Mo3Mn3B4 (Pm)

The starting structure is Materials Project mp-1221842.

VASP relaxed the atoms and the lattice in PBE, with PBE PAW potentials (B, Mn_pv, Mo_pv), a 520 eV cutoff, Gaussian smearing of 0.1 eV and 9×5×2 k-points along the computed cell's own vectors. The spins are collinear and spin–orbit coupling is left out, so no moment has an orbital part. An atom's moment is the part within a sphere round it, so the atoms' moments needn't add up to the cell's. In a test, such moments on V to Ni lay typically 0.2 to 0.4 μB from measured ordered moments. In a test, a search of spin orders like the one below ended with antiparallel spins for three in four known antiferromagnets, and with parallel ones for seven in eight ferromagnets.

Computing times, on virtual CPUs of a shared Intel Xeon server
Method | k-points | Work | Runs | Total CPU time
PBE (VASP) | 9×5×2 | 1 cell of 20 atoms, relaxed | 8 | 8.5 h
A total includes any relaxation, mostly from another method's geometry, and further runs for band edges, spin states, other properties or references, whose cells and meshes can differ.

The relaxed crystal lies within 0.1 Å of the higher symmetry Amm2. In a test of crystals so near a higher symmetry, about one in twenty had stopped over 1 meV per atom short of its minimum. The PBE formation energy is against the pure elements, each relaxed by the same method, and has no fitted corrections. In a test on known compounds, such values lay typically 0.05 eV per atom from measured enthalpies, and over 0.18 in one case of ten. It doesn't show whether the crystal is stable against other compounds.

The crystal is monoclinic (Pm). Its 20-atom cell in POSCAR format:
Mo3Mn3B4
1.0
3.1425 0 0
0 4.0541 4.0019
0 -8.0963 7.9918
B Mn Mo
8 6 6
Direct
0 0.1117 0.0564
0 0.8754 0.4379
0 0.6208 0.1991
0 0.3981 0.3104
0 0.1117 0.5564
0 0.8754 0.9379
0 0.6208 0.6991
0 0.3981 0.8104
0 0.5021 0.4973
0 0.9958 0.2503
0.5 0.6774 0.339
0 0.5021 0.9973
0 0.9958 0.7503
0.5 0.6774 0.839
0.5 0.3259 0.1628
0.5 0.1732 0.4092
0.5 0.8196 0.0875
0.5 0.3259 0.6628
0.5 0.1732 0.9092
0.5 0.8196 0.5875

Spin moments in μB, in the same order of atoms:
PBE: 0.00 −0.06 −0.02 −0.05 0.00 0.06 0.02 0.05 1.83 1.84 1.89 −1.83 −1.84 −1.89 0.02 −0.08 −0.02 −0.02 0.08 0.02

Property | Method and value
Net spin moment of the 20-atom cell | PBE gives 0.00 μB
Formation energy | PBE gives −0.438 eV/atom
Volume | PBE gives 10.18 Å³ per atom

In PBE the state given has antiparallel spins that cancel, and no gap or one of under 0.1 eV. Its spins started with sizes of 4 μB on Mn. The cell was doubled to hold this order. The crystal was first relaxed from a start with parallel spins, and two other patterns of signs were then tried at that geometry. The lower lay 10 meV per atom of Mn below the first state, so it was relaxed in its turn and is the one given. The first had parallel spins, with a net moment of 10.98 μB for this cell. An order that wasn't tried may lie lower. The relaxation kept the symmetry of the atoms and their starting spins. Any distortions of under 0.02 Å were then averaged out. The crystal started in the space group Amm2 and ended in Pm. That change may belong to this one state at 0 K, and need not be seen in a sample.